Computed properties of Mg3Pb3Cu4In4 (Cm)

Mg3Pb3Cu4In4 was derived from Mg3Ag2In2 (Cmmm) by replacing Ag by Cu, then replacing 50% of the Mg by Pb in an ordered pattern, then rearranging the Pb and Mg atoms into a pattern of space group Cm.

Method
Structure relaxed by PBEsol in the program GPAW. Relaxed separately: the machine-learned potential PET-OMAD-S.

Computing times, on virtual CPUs of a shared Intel Xeon server
Method | k-points | One run
PBEsol (GPAW) | 7×7×2 | 2.1 min on 8 CPUs
r2SCAN (GPAW) | 7×7×2 | 4.7 min on 8 CPUs
PET-OMAD-S | n/a | under 1 s on 1 CPU
One run is the wall time to compute the 14-atom cell from scratch, at fixed geometry with those k-points, plus any analysis of its bands, orbitals and charges, which differs between methods.

A machine-learned potential finds that this structure, once disturbed, distorts and gains at least 37 meV per atom. The density of states is a broadened average over interpolated bands, and can be 20% or more from the value at the Fermi level itself. The k-mesh alone can make changes of about 3% in the density of states, so its trend here is hardly resolved.

Structure
Monoclinic, Cm (No. 8), with a = 6.391 Å, b = 6.081 Å, c = 14.980 Å, β = 96.8°
Pb 2a (0.009, 0, 0.0025), 2a (0.551, 0, 0.2309), 2a (0.940, 0, 0.7621)
Mg 2a (0.493, 0, 0.9971), 2a (0.062, 0, 0.2404), 2a (0.433, 0, 0.7664)
Cu 4b (0.215, 0.264, 0.8818), 4b (0.280, 0.266, 0.1184)
In 4b (0.154, 0.250, 0.5903), 4b (0.357, 0.249, 0.4098)

Stability
At 0 K, PET-OMAD-S finds a vibration that is very soft or unstable. In PBEsol it is unstable against its elements.

Properties
Property | PBEsol | PET-OMAD-S
Formation energy (eV/atom) | 0.035 | 0.052
Volume per atom (Å³) | 20.65 | 20.79
Density of states within 0.4 eV of E_F (states/eV per atom) | 0.35 | n/a

It has no band gap in PBEsol.